Relaxed structures: PtPdTe4

One point defect at a time was put into PtPdTe4: Pd vacancy; Pt vacancy; Pd-on-Pt antisite. The perfect cell has 24 atoms. Its lattice was held, and the atoms relaxed.

A neutral Pd vacancy in PtPdTe4 (P21/c), 24-atom cell, relaxed in PBEsol (VASP):
23
Lattice="6.5496 0 6.5192 -0.0473 6.5867 6.5675 -0.0473 -6.5867 6.5675" pbc="T T T"
Pt 0 0 0
Pt -0.024 -3.293 3.284
Pd 3.275 0 3.26
Pt -0.024 3.293 3.284
Te 0.846 0.878 4.159
Te 4.095 0.841 5.716
Pd 3.251 3.293 6.543
Pt -0.047 0 6.567
Te 2.361 -0.929 7.371
Te 0.788 2.451 7.403
Te 0.871 -4.165 7.465
Te 4.084 -4.168 8.914
Te 5.602 -0.925 8.885
Te 4.07 2.457 8.997
Pd 3.228 0 9.827
Te 2.386 -2.457 10.657
Te 2.371 4.168 10.741
Te 0.853 0.925 10.769
Te 5.585 4.165 12.189
Te 5.667 -2.451 12.251
Te 4.094 0.929 12.283
Te 2.36 -0.841 13.939
Te 5.609 -0.878 15.495

A neutral Pt vacancy in PtPdTe4 (P21/c), 24-atom cell, relaxed in PBEsol (VASP):
23
Lattice="6.5496 0 6.5192 -0.0473 6.5867 6.5675 -0.0473 -6.5867 6.5675" pbc="T T T"
Pt 0 0 0
Pt -0.024 -3.293 3.284
Pd 3.275 0 3.26
Te 0.869 0.941 4.133
Te 4.121 0.866 5.697
Pd 3.251 -3.293 6.543
Pd 3.251 3.293 6.543
Pt -0.047 0 6.567
Te 2.336 -0.91 7.444
Te 0.784 2.456 7.412
Te 0.78 -4.189 7.513
Te 4.075 -4.116 9.014
Te 5.708 -0.854 8.97
Te 4.174 2.462 8.959
Pd 3.228 0 9.827
Te 2.38 4.116 10.64
Te 2.281 -2.462 10.696
Te 0.747 0.854 10.685
Te 5.676 4.189 12.141
Te 5.671 -2.456 12.242
Te 4.12 0.91 12.21
Te 2.334 -0.866 13.958
Te 5.586 -0.941 15.521

A neutral Pd-on-Pt antisite in PtPdTe4 (P21/c), 24-atom cell, relaxed in PBEsol (VASP):
24
Lattice="6.5496 0 6.5192 -0.0473 6.5867 6.5675 -0.0473 -6.5867 6.5675" pbc="T T T"
Pt 0 0 0
Pt -0.024 -3.293 3.284
Pd 3.275 0 3.26
Pd -0.024 3.293 3.284
Te 0.869 0.887 4.17
Te 4.132 0.876 5.686
Pd 3.251 -3.293 6.543
Pd 3.251 3.293 6.543
Pt -0.047 0 6.567
Te 0.837 -4.191 7.449
Te 2.358 -0.889 7.417
Te 0.826 2.415 7.443
Te 5.657 -0.885 8.926
Te 4.103 -4.162 8.978
Te 4.104 2.413 8.959
Pd 3.228 0 9.827
Te 2.351 -2.413 10.695
Te 0.798 0.885 10.728
Te 2.352 4.162 10.676
Te 5.629 -2.415 12.211
Te 4.098 0.889 12.237
Te 5.619 4.191 12.206
Te 2.323 -0.876 13.968
Te 5.586 -0.887 15.484
